Relaxed structures: Sn

In pure Sn, every Sn atom was replaced by In or Sb. Each began in the structure of Sn, and the atoms and the lattice relaxed within its symmetry.

Sn (I4/mmm), relaxed in SCAN (GPAW):
{"group": "I4/mmm", "cell": {"a": 4.017, "c": 3.339}, "sites": [["Sn", "2b", 0, 0, 0.5]]}

In (I4/mmm), relaxed in WC (GPAW):
{"group": "I4/mmm", "cell": {"a": 3.836, "c": 3.496}, "sites": [["In", "2b", 0, 0, 0.5]]}

In (I4/mmm), relaxed in SCAN (GPAW):
{"group": "I4/mmm", "cell": {"a": 3.871, "c": 3.491}, "sites": [["In", "2a", 0, 0, 0]]}

In (I4/mmm), relaxed in LDA (CP2K):
{"group": "I4/mmm", "cell": {"a": 3.808, "c": 3.453}, "sites": [["In", "2a", 0, 0, 0]]}

Sb (Im-3m), unstable to distortion according to a learned potential, relaxed in WC (GPAW):
{"group": "Im-3m", "cell": {"a": 3.729}, "sites": [["Sb", "2a", 0, 0, 0]]}

Sb (Im-3m), unstable to distortion according to a learned potential, relaxed in SCAN (GPAW):
{"group": "Im-3m", "cell": {"a": 3.743}, "sites": [["Sb", "2a", 0, 0, 0]]}

Sb (Im-3m), unstable to distortion according to a learned potential, relaxed in LDA (CP2K):
{"group": "Im-3m", "cell": {"a": 3.732}, "sites": [["Sb", "2a", 0, 0, 0]]}
